Relaxed structures from a DFT study of interstitial Ti in As2Te3 (C2/m)

They can include metastable forms and reference structures, such as a clean host or a free molecule. Learned potentials proposed many of the starting structures, and made any amorphous part.

A periodic cell (20 As, 30 Te and 1 Ti atoms, charge +1, net moment 3 μB), relaxed in HSE06:
51
Lattice="-0.8559 0 9.9521 7.3066 -10.0542 0.0239 7.3066 10.0542 0.0239" pbc="T T T"
Te 5.329 -1.99 0.268
Te 5.369 -5.914 0.382
Te 5.372 1.931 0.384
Te 5.548 5.865 0.542
Te 12.854 0.206 0.564
Ti 11.122 -1.992 0.779
As 2.825 -1.989 1.412
As 2.84 1.926 1.357
As 10.145 4.147 1.383
As 10.082 -4.332 1.5
As 10.079 0.344 1.503
Te 7.467 8.063 2.742
Te 7.438 -8.017 2.782
Te 7.635 -3.953 2.829
Te 7.635 -0.036 2.834
Te 7.44 4.034 2.788
Te 3.589 -4.01 3.336
Te 3.588 0.029 3.339
Te 10.899 1.99 3.415
Te 3.589 4.079 3.394
Te 11.276 -1.994 3.604
As 1.113 0.023 4.181
As 8.421 6.054 4.207
As 8.442 -6.088 4.312
As 8.749 -1.994 4.277
As 8.448 2.105 4.314
As 5.319 -6.021 5.761
As 5.286 -1.99 5.753
As 12.713 0.072 5.824
As 5.327 2.033 5.761
As 5.409 6 5.799
Te 2.853 2.136 6.498
Te 10.151 3.939 6.525
Te 2.806 -1.989 6.565
Te 10.227 -4.053 6.666
Te 10.224 0.071 6.66
Te 6.274 -4.001 7.215
Te 6.278 0.016 7.22
Te 6.338 -7.947 7.307
Te 6.344 3.964 7.305
Te 6.314 8.062 7.258
As 10.84 -1.989 8.214
As 3.555 -3.966 8.534
As 3.558 -0.018 8.534
As 11.04 2.075 8.696
As 3.74 3.994 8.67
Te 8.071 -1.998 9.253
Te 8.417 -6.008 9.601
Te 1.045 0.032 9.588
Te 8.413 2.02 9.605
Te 8.349 6.041 9.615

A periodic cell (20 As, 30 Te and 1 Ti atoms), relaxed in HSE06:
51
Lattice="-0.8559 0 9.9521 7.3066 -10.0542 0.0239 7.3066 10.0542 0.0239" pbc="T T T"
Te 5.41 -6.081 0.287
Te 5.401 -1.96 0.287
Te 12.779 0.02 0.343
Te 5.472 1.99 0.311
Te 5.476 6.033 0.32
As 10.286 -4.019 1.084
As 2.892 -1.983 1.408
As 10.215 3.988 1.448
As 10.333 -0.091 1.599
As 3.038 2.11 1.592
Te 7.054 -4.02 2.511
Te 7.641 -7.991 2.874
Te 7.634 -0.049 2.875
Te 7.673 3.949 2.863
Te 7.666 8.11 2.866
Te 3.862 0.053 3.388
Te 11.171 1.953 3.408
Te 3.979 3.944 3.446
Te 3.735 -4.024 3.451
Te 11.277 -1.931 3.469
Ti 9.659 -4.021 3.652
As 1.408 0.052 4.304
As 8.719 1.957 4.327
As 8.602 6.03 4.312
As 7.784 -5.718 4.369
As 7.788 -2.325 4.371
As 5.074 -6.024 5.686
As 5.078 -2.016 5.691
As 12.462 0.025 5.69
As 5.128 1.979 5.651
As 5.4 6.033 5.788
Te 10.182 -4.02 6.428
Te 2.627 -1.994 6.685
Te 10.04 -0.048 6.673
Te 2.712 2.057 6.656
Te 9.933 4 6.713
Te 6.175 -8.001 7.141
Te 6.143 -4.022 7.131
Te 6.167 -0.037 7.139
Te 6.238 3.931 7.224
Te 6.247 8.125 7.238
As 3.455 -0.022 8.492
As 10.77 2.027 8.514
As 3.626 -4.021 8.646
As 11.033 -1.854 8.595
As 3.718 3.863 8.566
Te 8.469 -6.072 9.676
Te 8.469 -1.974 9.669
Te 1.06 0.02 9.734
Te 8.373 1.989 9.755
Te 8.414 6.025 9.807

A periodic cell (20 As, 30 Te and 1 Ti atoms, charge -4), relaxed in HSE06:
51
Lattice="-0.8559 0 9.9521 7.3066 -10.0542 0.0239 7.3066 10.0542 0.0239" pbc="T T T"
Te 5.466 -6.228 0.208
Te 5.462 -1.817 0.206
Te 12.745 -0.056 0.427
Te 5.437 2.064 0.402
Te 5.236 6.035 0.367
As 9.854 -4.018 1.117
As 3.021 -2.011 1.267
As 10.335 4.022 1.298
As 10.371 -0.002 1.7
As 3.071 2.029 1.69
Te 7.155 -4.027 2.111
Te 7.729 7.987 2.947
Te 7.727 4.077 2.95
Te 7.553 -8.056 3.063
Te 7.553 0.011 3.059
Te 4.069 -4.025 3.25
Te 11.235 -2.082 3.409
Te 3.83 0.045 3.445
Te 3.925 4.091 3.382
Te 11.133 1.964 3.471
Ti 9.186 -4.019 3.715
As 8.983 6.033 4.292
As 1.371 -0.038 4.375
As 8.675 2.051 4.399
As 8.24 -6.193 4.799
As 8.241 -1.848 4.795
As 12.039 -0.219 5.519
As 4.734 2.216 5.502
As 5.937 -6.028 5.662
As 5.939 -2.015 5.656
As 5.152 6.032 5.772
Te 9.928 -4.023 6.506
Te 2.722 -2.075 6.617
Te 10.032 4.078 6.644
Te 9.702 -0.019 6.724
Te 2.388 2.027 6.7
Te 6.131 -8.207 7.142
Te 6.121 0.165 7.132
Te 6.103 3.938 7.062
Te 6.101 8.122 7.064
Te 6.469 -4.021 7.322
As 3.593 -4.019 8.279
As 3.457 -0.143 8.317
As 10.781 2.15 8.342
As 10.897 -1.922 8.742
As 3.594 3.937 8.723
Te 8.332 -6.144 9.687
Te 8.329 -1.896 9.683
Te 1.035 -0.026 9.726
Te 8.479 6.028 9.722
Te 8.351 2.023 9.759

A periodic cell (20 As, 30 Te and 1 Ti atoms, charge +2), relaxed in HSE06:
51
Lattice="-0.8559 0 9.9521 7.3066 -10.0542 0.0239 7.3066 10.0542 0.0239" pbc="T T T"
Te 5.325 -1.99 0.269
Te 5.363 -5.915 0.364
Te 5.366 1.931 0.371
Te 12.841 0.153 0.522
Te 5.535 5.913 0.509
Ti 11.088 -1.993 0.783
As 2.824 -1.988 1.426
As 2.83 1.907 1.364
As 10.136 4.166 1.385
As 10.052 -4.335 1.532
As 10.048 0.348 1.528
Te 7.446 -8.046 2.768
Te 7.449 4.057 2.773
Te 7.481 8.062 2.759
Te 7.632 -3.96 2.85
Te 7.633 -0.024 2.858
Te 3.605 -4.005 3.33
Te 3.604 0.021 3.335
Te 10.912 2.005 3.425
Te 3.593 4.062 3.414
Te 11.26 -1.995 3.526
As 1.133 0.016 4.197
As 8.442 6.057 4.219
As 8.435 -6.12 4.303
As 8.747 -1.993 4.287
As 8.454 2.14 4.306
As 5.243 -1.99 5.727
As 5.328 -6.028 5.769
As 12.746 0.076 5.828
As 5.338 2.044 5.773
As 5.442 5.994 5.806
Te 2.851 2.146 6.511
Te 10.148 3.927 6.538
Te 10.252 -4.027 6.64
Te 2.769 -1.989 6.559
Te 10.245 0.042 6.631
Te 6.254 -3.983 7.193
Te 6.258 -0.003 7.2
Te 6.346 -7.948 7.308
Te 6.355 3.967 7.312
Te 6.349 8.063 7.258
As 10.918 -1.988 8.201
As 3.547 -3.956 8.533
As 3.549 -0.022 8.532
As 11.006 2.099 8.689
As 3.71 3.976 8.674
Te 8.098 -1.998 9.313
Te 8.412 -6.015 9.62
Te 1.039 0.027 9.596
Te 8.405 2.026 9.618
Te 8.344 6.049 9.621

A periodic cell (20 As, 30 Te and 1 Ti atoms, charge +2), relaxed in HSE06:
51
Lattice="-0.8559 0 9.9521 7.3066 -10.0542 0.0239 7.3066 10.0542 0.0239" pbc="T T T"
Te 5.42 -2.009 0.304
Te 5.327 6.003 0.332
Te 5.38 -5.897 0.449
Te 12.635 0.029 0.355
Te 5.383 1.878 0.45
As 2.833 -2.01 1.337
As 10.223 -4.343 1.4
As 10.225 0.322 1.401
As 2.808 1.853 1.388
As 10.112 4.179 1.408
Ti 9.01 -2.01 2.218
Te 7.454 8.042 2.433
Te 7.328 -8.101 2.504
Te 7.329 4.078 2.505
Te 7.23 -3.896 2.924
Te 7.232 -0.125 2.93
Te 3.428 -4.024 3.404
Te 3.427 0.004 3.406
Te 10.732 2.031 3.39
Te 3.419 4.001 3.37
Te 11.438 -2.011 3.472
As 8.211 -6.097 4.047
As 0.901 -0.028 4.015
As 8.219 2.076 4.048
As 8.21 6.06 4.039
As 9.4 -2.013 4.994
As 5.401 -6.02 5.808
As 5.491 -2.011 5.786
As 5.404 1.999 5.81
As 5.283 6.018 5.834
As 12.586 0.017 5.857
Te 2.99 -2.009 6.531
Te 2.913 2.032 6.552
Te 10.217 4 6.576
Te 10.091 -4.108 6.653
Te 10.088 0.088 6.654
Te 6.255 -8.046 7.332
Te 6.391 -4.026 7.306
Te 6.393 0.003 7.307
Te 6.257 4.024 7.335
Te 6.255 8.045 7.286
As 3.642 -3.926 8.532
As 3.642 -0.097 8.529
As 10.783 -2.011 8.596
As 3.623 3.736 8.629
As 10.929 2.294 8.652
Te 8.197 -2.015 9.446
Te 1.097 -0.049 9.521
Te 8.403 6.081 9.543
Te 8.37 -6.076 9.615
Te 8.369 2.054 9.615

A periodic cell (20 As, 30 Te and 1 Ti atoms, charge -4), relaxed in HSE06:
51
Lattice="-0.8559 0 9.9521 7.3066 -10.0542 0.0239 7.3066 10.0542 0.0239" pbc="T T T"
Te 5.409 -6.207 0.185
Te 5.419 -2.009 0.235
Te 5.398 2.19 0.188
Te 12.496 0.02 0.541
Te 5.178 6.017 0.526
As 2.653 1.929 1.118
As 9.969 4.104 1.135
As 2.951 -2.015 1.329
Ti 7.525 -2.007 2.017
Te 7.382 8.044 2.263
As 9.195 -4.024 2.515
As 9.198 0.008 2.516
Te 7.595 -7.971 2.578
Te 7.599 3.953 2.57
Te 6.609 -4.374 2.78
Te 6.613 0.36 2.777
Te 3.388 -3.94 3.332
Te 3.386 -0.076 3.329
Te 11.657 -2.008 3.527
Te 11.647 2.163 3.55
Te 4.337 3.861 3.528
As 0.878 -0.054 3.91
As 8.183 6.084 3.93
As 9.152 -2.011 4.256
As 9.317 -5.673 4.556
As 9.319 1.644 4.556
As 5.349 -6.32 5.565
As 5.339 2.284 5.574
As 5.289 6.101 5.638
As 12.593 -0.084 5.661
As 5.622 -2.005 5.839
Te 2.879 2.043 6.45
Te 10.044 -3.913 6.453
Te 3.088 -2.009 6.507
Te 10.044 -0.11 6.457
Te 10.199 3.993 6.462
Te 6.436 -8.132 7.18
Te 6.43 4.103 7.179
Te 6.213 8.036 7.192
Te 6.458 -4.06 7.272
Te 6.457 0.049 7.283
As 3.758 -4.189 8.325
As 3.743 0.166 8.333
As 10.801 1.888 8.672
As 3.478 4.148 8.658
As 10.674 -2.009 9.207
Te 1.136 -0.009 9.367
Te 8.45 6.039 9.387
Te 8.248 -6.012 9.64
Te 8.262 1.991 9.634
Te 7.973 -2.009 9.659

A periodic cell (20 As, 30 Te and 1 Ti atoms, charge +4), relaxed in DD-RSH-CAM:
51
Lattice="-0.8559 0 9.9521 7.3066 -10.0542 0.0239 7.3066 10.0542 0.0239" pbc="T T T"
Te 12.778 0.067 0.294
Te 5.463 5.98 0.284
Te 5.323 -5.847 0.392
Te 5.272 -1.993 0.368
Te 5.318 1.852 0.4
As 2.734 1.877 1.346
As 10.384 -4.377 1.377
As 2.738 -1.989 1.374
As 10.399 0.374 1.375
As 10.047 4.186 1.371
Ti 9.382 -2 2.037
Te 7.311 -8.018 2.535
Te 7.247 8.05 2.546
Te 7.335 4.013 2.558
Te 7.509 -3.752 3.164
Te 7.533 -0.242 3.19
Te 3.386 -4.011 3.405
Te 3.367 0.018 3.411
Te 10.917 2.057 3.378
Te 3.575 3.995 3.362
Te 11.424 -2.008 3.726
As 8.372 -6.083 4.139
As 0.836 0.025 4.066
As 8.165 6.033 4.1
As 8.417 2.093 4.16
As 8.96 -1.991 4.954
As 5.249 -1.996 5.745
As 5.3 -5.978 5.768
As 12.573 0.05 5.807
As 5.332 1.983 5.787
As 5.282 6.002 5.798
Te 2.753 -1.995 6.542
Te 10.076 0.048 6.649
Te 2.833 2.04 6.551
Te 10.116 4.017 6.585
Te 10.09 -4.059 6.65
Te 6.239 -7.952 7.322
Te 6.231 -3.968 7.277
Te 6.243 -0.037 7.29
Te 6.143 8.056 7.341
Te 6.255 3.955 7.352
As 3.527 -3.909 8.498
As 10.771 -2.01 8.47
As 3.531 -0.077 8.495
As 10.99 2.284 8.642
As 3.685 3.777 8.618
Te 8.146 -2.012 9.393
Te 0.98 -0.012 9.533
Te 8.378 -6.03 9.615
Te 8.377 2.03 9.623
Te 8.284 6.072 9.564

A periodic cell (20 As, 30 Te and 1 Ti atoms, charge +3, net moment 1 μB), relaxed in DD-RSH-CAM:
51
Lattice="-0.8559 0 9.9521 7.3066 -10.0542 0.0239 7.3066 10.0542 0.0239" pbc="T T T"
Te 5.359 -1.989 0.267
Te 5.374 -5.91 0.372
Te 5.376 1.925 0.373
Te 12.862 0.136 0.507
Te 5.563 5.932 0.478
Ti 11.134 -1.999 0.805
As 2.845 -1.989 1.427
As 2.829 1.903 1.38
As 10.133 4.169 1.399
As 10.066 -4.342 1.533
As 10.077 0.354 1.531
Te 7.443 4.084 2.749
Te 7.502 8.061 2.748
Te 7.445 -8.07 2.757
Te 7.641 -3.96 2.829
Te 7.637 -0.023 2.825
Te 3.642 -4.012 3.355
Te 3.644 0.026 3.357
Te 3.618 4.048 3.435
Te 11.272 -1.992 3.539
Te 10.925 2.022 3.457
As 1.16 0.001 4.224
As 8.464 6.066 4.245
As 8.438 -6.121 4.317
As 8.748 -1.988 4.316
As 8.438 2.132 4.308
As 5.218 -1.992 5.694
As 5.352 -6.029 5.759
As 12.723 0.041 5.803
As 5.342 2.048 5.754
As 5.416 6.032 5.782
Te 2.836 2.139 6.514
Te 10.151 3.932 6.539
Te 10.199 -4.041 6.606
Te 2.742 -1.993 6.563
Te 10.197 0.059 6.598
Te 6.255 -3.97 7.206
Te 6.25 -0.01 7.2
Te 6.345 -7.977 7.318
Te 6.344 3.988 7.315
Te 6.245 8.063 7.348
As 10.805 -1.987 8.185
As 3.571 -3.956 8.523
As 3.568 -0.023 8.518
As 3.7 3.949 8.644
As 11.002 2.129 8.661
Te 8.087 -1.986 9.327
Te 8.401 -6.041 9.618
Te 1.045 0.009 9.602
Te 8.401 2.052 9.617
Te 8.352 6.064 9.625

A periodic cell (20 As, 30 Te and 1 Ti atoms, charge +2), relaxed in DD-RSH-CAM:
51
Lattice="-0.8559 0 9.9521 7.3066 -10.0542 0.0239 7.3066 10.0542 0.0239" pbc="T T T"
Te 5.41 -1.993 0.26
Te 5.4 -5.961 0.392
Te 5.398 1.967 0.383
Te 12.868 0.072 0.515
Te 5.569 5.992 0.475
Ti 11.064 -2.009 0.755
As 2.902 -1.986 1.408
As 2.852 1.914 1.398
As 10.149 4.161 1.406
As 10.035 -4.309 1.531
As 10.081 0.327 1.521
Te 7.482 -8.109 2.764
Te 7.647 -3.949 2.831
Te 7.649 -0.032 2.819
Te 7.469 4.114 2.757
Te 7.537 8.065 2.764
Te 3.683 -4.025 3.37
Te 3.693 0.024 3.367
Te 11.276 -1.996 3.503
Te 10.92 1.992 3.485
Te 3.621 4.062 3.459
As 1.212 -0.022 4.237
As 8.433 -6.139 4.287
As 8.762 -1.98 4.297
As 8.424 2.132 4.278
As 8.504 6.083 4.25
As 5.173 -1.99 5.685
As 5.256 2.066 5.727
As 5.302 -6.033 5.751
As 12.664 0.029 5.769
As 5.376 6.036 5.758
Te 10.18 -4.041 6.604
Te 2.723 -2 6.619
Te 10.157 0.052 6.594
Te 2.782 2.118 6.599
Te 10.122 3.938 6.606
Te 6.231 0.022 7.133
Te 6.253 -3.973 7.16
Te 6.328 -7.976 7.285
Te 6.323 3.976 7.285
Te 6.175 8.066 7.355
As 10.795 -1.985 8.183
As 3.612 -3.987 8.541
As 3.595 0.028 8.511
As 11.022 2.114 8.692
As 3.725 3.981 8.691
Te 8.063 -1.957 9.307
Te 8.405 -6.027 9.629
Te 1.084 0.017 9.612
Te 8.407 2.032 9.619
Te 8.389 6.057 9.625

A periodic cell (20 As, 30 Te and 1 Ti atoms, charge +1, net moment 3 μB), relaxed in DD-RSH-CAM:
51
Lattice="-0.8559 0 9.9521 7.3066 -10.0542 0.0239 7.3066 10.0542 0.0239" pbc="T T T"
Te 5.342 -1.989 0.276
Te 5.381 -5.913 0.391
Te 5.386 1.929 0.393
Te 5.572 5.874 0.534
Te 12.876 0.197 0.556
Ti 11.128 -1.992 0.775
As 2.81 -1.988 1.413
As 2.829 1.936 1.366
As 10.133 4.136 1.393
As 10.065 -4.33 1.506
As 10.06 0.342 1.51
Te 7.455 8.062 2.748
Te 7.427 -8.021 2.776
Te 7.623 -3.949 2.836
Te 7.62 -0.04 2.842
Te 7.427 4.039 2.782
Te 3.603 -4.011 3.352
Te 3.601 0.03 3.356
Te 10.904 2 3.422
Te 3.594 4.069 3.401
Te 11.289 -1.994 3.614
As 1.11 0.024 4.197
As 8.42 6.053 4.223
As 8.435 -6.098 4.327
As 8.749 -1.994 4.302
As 8.441 2.117 4.327
As 5.281 -1.99 5.733
As 5.329 -6.021 5.753
As 12.719 0.066 5.796
As 5.338 2.033 5.754
As 5.413 6.006 5.771
Te 2.845 2.143 6.496
Te 10.142 3.932 6.523
Te 2.791 -1.989 6.552
Te 10.218 0.077 6.648
Te 10.22 -4.061 6.652
Te 6.282 -3.997 7.213
Te 6.286 0.011 7.218
Te 6.351 -7.956 7.304
Te 6.357 3.973 7.302
Te 6.321 8.062 7.26
As 10.859 -1.989 8.202
As 3.566 -3.967 8.531
As 3.57 -0.016 8.53
As 11.05 2.076 8.684
As 3.751 3.993 8.658
Te 8.043 -1.998 9.27
Te 8.405 -6.013 9.596
Te 1.031 0.029 9.581
Te 8.401 2.025 9.6
Te 8.335 6.043 9.61

A periodic cell (20 As, 30 Te and 1 Ti atoms), relaxed in DD-RSH-CAM:
51
Lattice="-0.8559 0 9.9521 7.3066 -10.0542 0.0239 7.3066 10.0542 0.0239" pbc="T T T"
Te 5.426 -6.088 0.293
Te 5.416 -1.953 0.292
Te 12.787 0.026 0.348
Te 5.483 1.984 0.314
Te 5.479 6.032 0.338
As 10.274 -4.02 1.098
As 2.884 -1.985 1.417
As 10.207 3.991 1.457
As 10.312 -0.078 1.587
As 3.018 2.096 1.576
Te 7.039 -4.021 2.488
Te 7.633 -8.001 2.879
Te 7.625 -0.039 2.881
Te 7.669 3.952 2.872
Te 7.662 8.107 2.875
Te 3.881 0.048 3.395
Te 11.189 1.958 3.416
Te 3.995 3.949 3.445
Te 3.751 -4.023 3.456
Te 11.29 -1.936 3.469
Ti 9.652 -4.023 3.669
As 1.416 0.044 4.329
As 8.603 6.03 4.336
As 7.783 -5.715 4.373
As 7.787 -2.329 4.375
As 8.728 1.964 4.353
As 5.121 1.976 5.626
As 5.08 -6.021 5.666
As 5.086 -2.019 5.671
As 12.457 0.028 5.667
As 5.404 6.033 5.785
Te 10.167 -4.02 6.445
Te 2.697 2.062 6.644
Te 2.617 -1.999 6.68
Te 10.026 -0.052 6.661
Te 9.922 4.005 6.707
Te 6.173 -8.003 7.143
Te 6.149 -4.022 7.132
Te 6.164 -0.033 7.141
Te 6.246 3.923 7.223
Te 6.256 8.133 7.239
As 3.469 -0.01 8.484
As 10.784 2.017 8.508
As 3.639 -4.021 8.635
As 11.044 -1.864 8.589
As 3.73 3.874 8.559
Te 8.459 -6.078 9.667
Te 8.457 -1.968 9.662
Te 1.05 0.034 9.736
Te 8.362 1.976 9.757
Te 8.402 6.024 9.796

A periodic cell (20 As, 30 Te and 1 Ti atoms, charge -4), relaxed in DD-RSH-CAM:
51
Lattice="-0.8559 0 9.9521 7.3066 -10.0542 0.0239 7.3066 10.0542 0.0239" pbc="T T T"
Te 5.454 -6.228 0.222
Te 5.447 -1.812 0.215
Te 5.283 6.034 0.344
Te 12.726 -0.03 0.412
Te 5.419 2.037 0.38
As 9.897 -4.021 1.105
As 2.984 -2.007 1.307
As 10.299 4.018 1.336
As 3.017 2.041 1.649
As 10.321 -0.024 1.672
Te 7.163 -4.021 2.09
Te 7.715 4.084 2.972
Te 7.72 7.976 2.97
Te 7.533 -8.009 3.063
Te 7.532 -0.037 3.063
Te 4.078 -4.024 3.249
Te 11.248 -2.086 3.394
Te 3.935 4.093 3.366
Te 3.807 0.049 3.455
Te 11.108 1.96 3.484
Ti 9.211 -4.019 3.719
As 8.988 6.031 4.347
As 1.342 -0.022 4.407
As 8.643 2.034 4.43
As 8.21 -6.153 4.816
As 8.217 -1.887 4.818
As 4.723 2.206 5.446
As 12.031 -0.198 5.473
As 5.914 -6.001 5.733
As 5.918 -2.044 5.724
As 5.258 6.034 5.73
Te 10.02 -4.021 6.477
Te 2.766 -2.058 6.608
Te 10.08 4.058 6.632
Te 9.667 -0.051 6.702
Te 2.352 2.064 6.669
Te 6.148 3.9 7.045
Te 6.146 8.16 7.046
Te 6.141 -8.242 7.142
Te 6.131 0.195 7.128
Te 6.544 -4.019 7.415
As 3.447 -0.091 8.336
As 3.603 -4.019 8.355
As 10.765 2.097 8.369
As 10.928 -1.921 8.681
As 3.624 3.937 8.659
Te 8.329 -1.896 9.649
Te 8.331 -6.146 9.651
Te 1.004 -0.005 9.73
Te 8.46 6.026 9.706
Te 8.318 2.006 9.761

A periodic cell (20 As, 30 Te and 1 Ti atoms, charge +2), relaxed in DD-RSH-CAM:
51
Lattice="-0.8559 0 9.9521 7.3066 -10.0542 0.0239 7.3066 10.0542 0.0239" pbc="T T T"
Te 5.341 -1.99 0.277
Te 5.375 -5.911 0.37
Te 5.378 1.928 0.377
Te 12.857 0.148 0.513
Te 5.553 5.918 0.5
Ti 11.095 -1.993 0.808
As 2.814 -1.988 1.429
As 2.818 1.919 1.371
As 10.125 4.155 1.393
As 10.039 -4.327 1.538
As 10.034 0.339 1.535
Te 7.435 -8.05 2.759
Te 7.439 4.059 2.764
Te 7.475 8.062 2.764
Te 7.617 -3.955 2.862
Te 7.616 -0.028 2.87
Te 3.617 -4.007 3.344
Te 3.615 0.023 3.349
Te 10.916 2.015 3.428
Te 3.598 4.053 3.418
Te 11.267 -1.995 3.55
As 1.131 0.02 4.213
As 8.44 6.053 4.235
As 8.426 -6.125 4.312
As 8.744 -1.992 4.319
As 8.445 2.147 4.316
As 5.243 -1.99 5.705
As 5.336 -6.03 5.753
As 12.752 0.072 5.805
As 5.347 2.045 5.758
As 5.448 6 5.782
Te 2.758 -1.99 6.546
Te 2.844 2.151 6.503
Te 10.139 3.923 6.53
Te 10.245 -4.032 6.63
Te 10.239 0.047 6.623
Te 6.261 -3.982 7.19
Te 6.265 -0.004 7.197
Te 6.356 -7.954 7.307
Te 6.365 3.973 7.31
Te 6.351 8.064 7.258
As 10.917 -1.989 8.209
As 3.559 -3.958 8.528
As 3.561 -0.021 8.526
As 11.017 2.098 8.678
As 3.721 3.977 8.662
Te 8.083 -1.998 9.306
Te 8.405 -6.018 9.615
Te 1.028 0.025 9.589
Te 8.398 2.028 9.614
Te 8.334 6.048 9.615

A periodic cell (20 As, 30 Te and 1 Ti atoms, charge +2), relaxed in DD-RSH-CAM:
51
Lattice="-0.8559 0 9.9521 7.3066 -10.0542 0.0239 7.3066 10.0542 0.0239" pbc="T T T"
Te 5.429 -2.009 0.312
Te 5.345 6.003 0.332
Te 12.653 0.03 0.355
Te 5.395 -5.893 0.459
Te 5.397 1.873 0.46
As 2.823 -2.01 1.341
As 10.219 -4.335 1.406
As 10.22 0.314 1.407
As 2.794 1.865 1.392
As 10.098 4.166 1.412
Ti 9.022 -2.01 2.217
Te 7.434 8.041 2.434
Te 7.311 -8.098 2.503
Te 7.312 4.075 2.505
Te 7.22 -3.886 2.914
Te 7.222 -0.135 2.922
Te 3.424 -4.022 3.417
Te 3.423 0.002 3.419
Te 10.732 2.038 3.409
Te 3.42 3.994 3.388
Te 11.453 -2.011 3.485
As 0.884 -0.027 4.031
As 8.195 -6.092 4.062
As 8.202 2.071 4.063
As 8.194 6.06 4.056
As 9.368 -2.013 4.989
As 5.416 -6.021 5.798
As 5.504 -2.012 5.773
As 12.592 0.016 5.839
As 5.419 1.999 5.8
As 5.289 6.02 5.817
Te 2.99 -2.01 6.514
Te 2.915 2.032 6.54
Te 10.08 -4.115 6.646
Te 10.077 0.094 6.647
Te 10.218 4.001 6.565
Te 6.267 -8.051 7.336
Te 6.404 -4.026 7.313
Te 6.405 0.002 7.313
Te 6.27 4.029 7.338
Te 6.256 8.046 7.293
As 3.653 -3.934 8.523
As 3.653 -0.089 8.519
As 10.801 -2.011 8.574
As 3.646 3.748 8.631
As 10.951 2.283 8.654
Te 8.186 -2.016 9.451
Te 1.083 -0.044 9.507
Te 8.389 6.076 9.53
Te 8.364 -6.075 9.61
Te 8.362 2.052 9.608

A periodic cell (20 As, 30 Te and 1 Ti atoms, charge -4), relaxed in DD-RSH-CAM:
51
Lattice="-0.8559 0 9.9521 7.3066 -10.0542 0.0239 7.3066 10.0542 0.0239" pbc="T T T"
Te 5.396 -6.122 0.189
Te 5.472 -2.014 0.207
Te 5.39 2.106 0.194
Te 12.039 0.056 0.82
Te 4.719 5.981 0.82
As 2.707 1.87 1.201
As 10.023 4.155 1.213
As 2.93 -2.02 1.304
Ti 7.76 -2.02 1.988
As 9.198 -4.238 2.134
As 9.19 0.214 2.159
Te 7.526 8.039 2.23
Te 7.666 -7.894 2.625
Te 7.677 3.852 2.623
Te 6.617 -4.196 2.993
Te 6.609 0.172 2.965
Te 3.41 -4.017 3.304
Te 3.392 -0.006 3.312
Te 11.966 -2 3.523
Te 11.81 2.192 3.488
Te 4.52 3.848 3.47
As 9.423 -1.995 3.975
As 0.905 -0.029 3.963
As 8.227 6.043 3.981
As 9.399 -5.712 4.293
As 9.386 1.71 4.307
As 5.388 -6.274 5.688
As 12.544 -0.079 5.741
As 5.388 2.251 5.688
As 5.24 6.112 5.712
As 5.64 -2.013 5.827
Te 9.965 -3.931 6.382
Te 3.094 -2.01 6.373
Te 9.969 -0.085 6.396
Te 2.864 2.104 6.469
Te 10.17 3.935 6.481
Te 6.423 -8.128 7.327
Te 6.441 -4.103 7.311
Te 6.44 0.087 7.314
Te 6.421 4.115 7.321
Te 6.151 8.041 7.31
As 3.781 -4.126 8.363
As 3.776 0.106 8.367
As 10.701 1.924 8.691
As 3.384 4.099 8.677
As 10.608 -2.014 9.172
Te 1.098 -0.023 9.417
Te 8.408 6.054 9.436
Te 7.968 -2.009 9.462
Te 8.091 -6.121 9.575
Te 8.103 2.099 9.559

A periodic cell (20 As and 30 Te atoms), relaxed in HSE06:
50
Lattice="-0.8559 0 9.9521 7.3066 -10.0542 0.0239 7.3066 10.0542 0.0239" pbc="T T T"
Te 5.402 -6.03 0.334
Te 5.401 -2.01 0.334
Te 12.701 -0.001 0.327
Te 5.392 2.012 0.302
Te 5.346 6.033 0.279
As 10.147 -4.023 1.362
As 2.9 -2.027 1.373
As 10.236 0.041 1.45
As 2.928 1.971 1.425
As 10.208 4.04 1.398
Te 7.531 4.012 2.734
Te 7.531 8.053 2.735
Te 7.579 -8.054 2.794
Te 7.57 -4.021 2.82
Te 7.579 0.009 2.793
Te 3.72 -0.021 3.343
Te 3.671 -4.022 3.37
Te 11.056 -1.994 3.376
Te 11.027 2.031 3.369
Te 3.75 4.002 3.351
As 1.268 -0.018 4.21
As 8.573 2.027 4.232
As 8.508 6.032 4.195
As 8.617 -6.032 4.253
As 8.617 -2.013 4.255
As 12.457 -0.006 5.728
As 5.15 2.019 5.704
As 5.12 6.034 5.689
As 5.284 -6.02 5.791
As 5.281 -2.022 5.791
Te 9.991 -4.021 6.604
Te 2.827 -2.027 6.588
Te 10.019 0.031 6.629
Te 2.711 1.981 6.603
Te 10.13 4.038 6.615
Te 6.169 4.029 7.147
Te 6.169 8.037 7.146
Te 6.231 -8.085 7.207
Te 6.227 0.042 7.208
Te 6.285 -4.021 7.286
As 3.559 -0.013 8.536
As 3.631 -4.021 8.595
As 10.856 -1.997 8.585
As 10.867 2.024 8.56
As 3.549 4.01 8.559
Te 1.086 -0.011 9.628
Te 8.422 6.031 9.624
Te 8.371 -6.047 9.676
Te 8.373 -1.998 9.676
Te 8.393 2.02 9.653
